Relaxed structures: Ag2NiAu

Hydrostatic pressure was applied to Ag2NiAu. The atoms and the lattice relaxed at each pressure.

Ag2NiAu (P4/mmm), relaxed in r2SCAN (our DFT code):
{"group": "P4/mmm", "cell": {"a": 2.828, "c": 7.778}, "sites": [["Ag", "2h", 0.5, 0.5, 0.2248], ["Au", "1b", 0, 0, 0.5], ["Ni", "1a", 0, 0, 0]]}

Ag2NiAu (P4/mmm), relaxed in PBEsol (Quantum ESPRESSO):
{"group": "P4/mmm", "cell": {"a": 2.808, "c": 7.67}, "sites": [["Ag", "2h", 0.5, 0.5, 0.2265], ["Au", "1b", 0, 0, 0.5], ["Ni", "1a", 0, 0, 0]]}

Ag2NiAu (P4/mmm), relaxed in LDA (our DFT code):
{"group": "P4/mmm", "cell": {"a": 2.782, "c": 7.544}, "sites": [["Ag", "2h", 0.5, 0.5, 0.2253], ["Au", "1b", 0, 0, 0.5], ["Ni", "1a", 0, 0, 0]]}

Ag2NiAu (P4/mmm), relaxed in TPSS (VASP):
{"group": "P4/mmm", "cell": {"a": 2.834, "c": 7.696}, "sites": [["Ag", "2h", 0.5, 0.5, 0.2259], ["Au", "1b", 0, 0, 0.5], ["Ni", "1a", 0, 0, 0]]}

Ag2NiAu (P4/mmm), relaxed in HSE06 (our DFT code):
{"group": "P4/mmm", "cell": {"a": 2.843, "c": 7.795}, "sites": [["Ag", "2h", 0.5, 0.5, 0.2256], ["Au", "1b", 0, 0, 0.5], ["Ni", "1a", 0, 0, 0]]}

Ag2NiAu (P4/mmm), relaxed in HISS+SOC (our DFT code):
{"group": "P4/mmm", "cell": {"a": 2.856, "c": 7.664}, "sites": [["Ag", "2h", 0.5, 0.5, 0.2253], ["Au", "1b", 0, 0, 0.5], ["Ni", "1a", 0, 0, 0]]}

Ag2NiAu (P4/mmm), at 1.5 GPa, relaxed in r2SCAN (our DFT code):
{"group": "P4/mmm", "cell": {"a": 2.82, "c": 7.739}, "sites": [["Ag", "2h", 0.5, 0.5, 0.2249], ["Au", "1b", 0, 0, 0.5], ["Ni", "1a", 0, 0, 0]]}

Ag2NiAu (P4/mmm), at 1.5 GPa, relaxed in PBEsol (Quantum ESPRESSO):
{"group": "P4/mmm", "cell": {"a": 2.8, "c": 7.637}, "sites": [["Ag", "2h", 0.5, 0.5, 0.2265], ["Au", "1b", 0, 0, 0.5], ["Ni", "1a", 0, 0, 0]]}

Ag2NiAu (P4/mmm), at 1.5 GPa, relaxed in LDA (our DFT code):
{"group": "P4/mmm", "cell": {"a": 2.776, "c": 7.516}, "sites": [["Ag", "2h", 0.5, 0.5, 0.2253], ["Au", "1b", 0, 0, 0.5], ["Ni", "1a", 0, 0, 0]]}

Ag2NiAu (P4/mmm), at 1.5 GPa, relaxed in TPSS (VASP):
{"group": "P4/mmm", "cell": {"a": 2.826, "c": 7.659}, "sites": [["Ag", "2h", 0.5, 0.5, 0.2259], ["Au", "1b", 0, 0, 0.5], ["Ni", "1a", 0, 0, 0]]}

Ag2NiAu (P4/mmm), at 1.5 GPa, relaxed in HSE06 (our DFT code):
{"group": "P4/mmm", "cell": {"a": 2.836, "c": 7.745}, "sites": [["Ag", "2h", 0.5, 0.5, 0.2257], ["Au", "1b", 0, 0, 0.5], ["Ni", "1a", 0, 0, 0]]}

Ag2NiAu (P4/mmm), at 1.5 GPa, relaxed in HISS+SOC (our DFT code):
{"group": "P4/mmm", "cell": {"a": 2.847, "c": 7.622}, "sites": [["Ag", "2h", 0.5, 0.5, 0.2253], ["Au", "1b", 0, 0, 0.5], ["Ni", "1a", 0, 0, 0]]}

Ag2NiAu (P4/mmm), at 3 GPa, relaxed in r2SCAN (our DFT code):
{"group": "P4/mmm", "cell": {"a": 2.812, "c": 7.703}, "sites": [["Ag", "2h", 0.5, 0.5, 0.225], ["Au", "1b", 0, 0, 0.5], ["Ni", "1a", 0, 0, 0]]}

Ag2NiAu (P4/mmm), at 3 GPa, relaxed in PBEsol (Quantum ESPRESSO):
{"group": "P4/mmm", "cell": {"a": 2.793, "c": 7.607}, "sites": [["Ag", "2h", 0.5, 0.5, 0.2265], ["Au", "1b", 0, 0, 0.5], ["Ni", "1a", 0, 0, 0]]}

Ag2NiAu (P4/mmm), at 3 GPa, relaxed in LDA (our DFT code):
{"group": "P4/mmm", "cell": {"a": 2.77, "c": 7.489}, "sites": [["Ag", "2h", 0.5, 0.5, 0.2255], ["Au", "1b", 0, 0, 0.5], ["Ni", "1a", 0, 0, 0]]}

Ag2NiAu (P4/mmm), at 3 GPa, relaxed in TPSS (VASP):
{"group": "P4/mmm", "cell": {"a": 2.818, "c": 7.627}, "sites": [["Ag", "2h", 0.5, 0.5, 0.2259], ["Au", "1b", 0, 0, 0.5], ["Ni", "1a", 0, 0, 0]]}

Ag2NiAu (P4/mmm), at 3 GPa, relaxed in HSE06 (our DFT code):
{"group": "P4/mmm", "cell": {"a": 2.828, "c": 7.698}, "sites": [["Ag", "2h", 0.5, 0.5, 0.2257], ["Au", "1b", 0, 0, 0.5], ["Ni", "1a", 0, 0, 0]]}

Ag2NiAu (P4/mmm), at 3 GPa, relaxed in HISS+SOC (our DFT code):
{"group": "P4/mmm", "cell": {"a": 2.838, "c": 7.584}, "sites": [["Ag", "2h", 0.5, 0.5, 0.2254], ["Au", "1b", 0, 0, 0.5], ["Ni", "1a", 0, 0, 0]]}

Ag2NiAu (P4/mmm), at 4.5 GPa, relaxed in r2SCAN (our DFT code):
{"group": "P4/mmm", "cell": {"a": 2.805, "c": 7.67}, "sites": [["Ag", "2h", 0.5, 0.5, 0.2251], ["Au", "1b", 0, 0, 0.5], ["Ni", "1a", 0, 0, 0]]}

Ag2NiAu (P4/mmm), at 4.5 GPa, relaxed in PBEsol (Quantum ESPRESSO):
{"group": "P4/mmm", "cell": {"a": 2.786, "c": 7.578}, "sites": [["Ag", "2h", 0.5, 0.5, 0.2265], ["Au", "1b", 0, 0, 0.5], ["Ni", "1a", 0, 0, 0]]}

Ag2NiAu (P4/mmm), at 4.5 GPa, relaxed in LDA (our DFT code):
{"group": "P4/mmm", "cell": {"a": 2.764, "c": 7.463}, "sites": [["Ag", "2h", 0.5, 0.5, 0.2254], ["Au", "1b", 0, 0, 0.5], ["Ni", "1a", 0, 0, 0]]}

Ag2NiAu (P4/mmm), at 4.5 GPa, relaxed in TPSS (VASP):
{"group": "P4/mmm", "cell": {"a": 2.811, "c": 7.596}, "sites": [["Ag", "2h", 0.5, 0.5, 0.2259], ["Au", "1b", 0, 0, 0.5], ["Ni", "1a", 0, 0, 0]]}

Ag2NiAu (P4/mmm), at 4.5 GPa, relaxed in HSE06 (our DFT code):
{"group": "P4/mmm", "cell": {"a": 2.841, "c": 7.539}, "sites": [["Ag", "2h", 0.5, 0.5, 0.2249], ["Au", "1b", 0, 0, 0.5], ["Ni", "1a", 0, 0, 0]]}

Ag2NiAu (P4/mmm), at 4.5 GPa, relaxed in HISS+SOC (our DFT code):
{"group": "P4/mmm", "cell": {"a": 2.83, "c": 7.548}, "sites": [["Ag", "2h", 0.5, 0.5, 0.2254], ["Au", "1b", 0, 0, 0.5], ["Ni", "1a", 0, 0, 0]]}

Ag2NiAu (P4/mmm), at 6 GPa, relaxed in r2SCAN (our DFT code):
{"group": "P4/mmm", "cell": {"a": 2.798, "c": 7.638}, "sites": [["Ag", "2h", 0.5, 0.5, 0.2251], ["Au", "1b", 0, 0, 0.5], ["Ni", "1a", 0, 0, 0]]}

Ag2NiAu (P4/mmm), at 6 GPa, relaxed in PBEsol (Quantum ESPRESSO):
{"group": "P4/mmm", "cell": {"a": 2.78, "c": 7.551}, "sites": [["Ag", "2h", 0.5, 0.5, 0.2265], ["Au", "1b", 0, 0, 0.5], ["Ni", "1a", 0, 0, 0]]}

Ag2NiAu (P4/mmm), at 6 GPa, relaxed in LDA (our DFT code):
{"group": "P4/mmm", "cell": {"a": 2.758, "c": 7.437}, "sites": [["Ag", "2h", 0.5, 0.5, 0.2254], ["Au", "1b", 0, 0, 0.5], ["Ni", "1a", 0, 0, 0]]}

Ag2NiAu (P4/mmm), at 6 GPa, relaxed in TPSS (VASP):
{"group": "P4/mmm", "cell": {"a": 2.804, "c": 7.567}, "sites": [["Ag", "2h", 0.5, 0.5, 0.2259], ["Au", "1b", 0, 0, 0.5], ["Ni", "1a", 0, 0, 0]]}

Ag2NiAu (P4/mmm), at 6 GPa, relaxed in HSE06 (our DFT code):
{"group": "P4/mmm", "cell": {"a": 2.833, "c": 7.504}, "sites": [["Ag", "2h", 0.5, 0.5, 0.2249], ["Au", "1b", 0, 0, 0.5], ["Ni", "1a", 0, 0, 0]]}

Ag2NiAu (P4/mmm), at 6 GPa, relaxed in HISS+SOC (our DFT code):
{"group": "P4/mmm", "cell": {"a": 2.823, "c": 7.512}, "sites": [["Ag", "2h", 0.5, 0.5, 0.2254], ["Au", "1b", 0, 0, 0.5], ["Ni", "1a", 0, 0, 0]]}
